Crystal record: NaFeTlO3 (Fddd)

The starting structure is that of Na2FeO3 (C2/c), with the Na on one of its sites replaced by Tl.

VASP relaxed the atoms and the lattice in PBE+U, with PBE PAW potentials (O, Na_pv, Fe_pv, Tl_d), a 520 eV cutoff, Gaussian smearing of 0.05 eV, U = 5.3 eV on Fe d and 4×4×4 k-points along the computed cell's own vectors. r2SCAN was run once at that geometry, with no U, from the same starting spins. The spins are collinear and spin–orbit coupling is left out, so no moment has an orbital part. An atom's moment is the part within a sphere round it, so the atoms' moments needn't add up to the cell's. In a test, such moments on V to Ni lay typically 0.2 to 0.4 μB from measured ordered moments. In a test, a search of spin orders like the one below ended with antiparallel spins for three in four known antiferromagnets, and with parallel ones for seven in eight ferromagnets.

Computing times, on virtual CPUs of a shared Intel Xeon server
Method | k-points | Work | Runs | Total CPU time
PBE+U (VASP) | 4×4×4 | 1 cell of 24 atoms, relaxed | 7 | 5.9 h
r2SCAN (VASP) | 4×4×4 | 1 cell of 24 atoms, fixed geometry | 1 | 1.8 h
A total includes any relaxation, mostly from another method's geometry, and further runs for band edges, spin states, other properties or references, whose cells and meshes can differ.

In a metal, r2SCAN tends to overstate moments. The PBE+U formation energy is against the pure elements, each relaxed by the same method but with no U on Fe. It includes the fitted corrections of Wang et al. (2021) that the Materials Project uses: −0.687 eV for each O and −2.256 eV for each Fe. In a test on known compounds, such values lay typically 0.05 eV per atom from measured enthalpies, and over 0.18 in one case of ten. It doesn't show whether the crystal is stable against other compounds.

The crystal is orthorhombic (Fddd). Its 24-atom cell in extended XYZ format, in Å:
24
Lattice="3.5284 -4.5288 -0.0005 3.5284 4.5288 -0.0005 -3.527 0 9.6828" pbc="T T T"
O 0.381 -1.132 2.421
O 4.912 -1.132 2.42
O 3.149 1.132 7.261
O -1.383 1.132 7.262
O 0.805 3.574 9.166
O 0.962 -1.31 9.166
O 2.725 -3.574 0.515
O 2.568 1.31 0.515
O 2.725 1.31 4.325
O 2.568 -3.574 4.325
O 0.804 -1.31 5.357
O 0.961 3.574 5.357
Na -0.881 -1.132 7.23
Na 4.411 1.132 2.452
Na 0.882 1.132 2.389
Na 2.647 -1.132 7.293
Fe 2.646 3.397 0.883
Fe 0.883 -3.397 5.724
Fe 0.883 -3.397 8.799
Fe 2.647 3.397 3.958
Tl 0.883 1.132 8.714
Tl 2.646 -1.132 0.968
Tl 2.647 -1.132 3.873
Tl 0.883 1.132 5.809

Spin moments in μB, in the same order of atoms:
PBE+U: 0.00 0.00 0.00 0.00 0.00 0.00 0.00 0.00 0.00 0.00 0.00 0.00 0.00 0.00 0.00 0.00 4.22 4.22 −4.22 −4.22 −0.04 0.04 −0.04 0.04
r2SCAN: 0.00 0.00 0.00 0.00 −0.01 −0.01 0.01 0.01 −0.01 −0.01 0.01 0.01 0.00 0.00 0.00 0.00 4.01 4.01 −4.01 −4.01 −0.04 0.04 −0.04 0.04

Net spin moment of the 24-atom cell: PBE+U gives 0.00 μB, r2SCAN gives 0.00 μB
Formation energy: PBE+U gives −1.390 eV/atom
Volume: PBE+U gives 12.89 Å³ per atom

In PBE+U the state given has antiparallel spins that cancel, and no gap or one of under 0.1 eV. Its spins started with sizes of 5 μB on Fe. The crystal was first relaxed from a start with parallel spins, and two other patterns of signs were then tried at that geometry. The lower lay 16 meV per atom of Fe below the first state, so it was relaxed in its turn and is the one given. The first had parallel spins, with a net moment of 19.16 μB for this cell. An order that wasn't tried may lie lower. The relaxation kept the symmetry of the atoms and their starting spins. Any distortions of under 0.02 Å were then averaged out. The crystal started in the space group C2/c and ended in Fddd. That change may belong to this one state at 0 K, and need not be seen in a sample.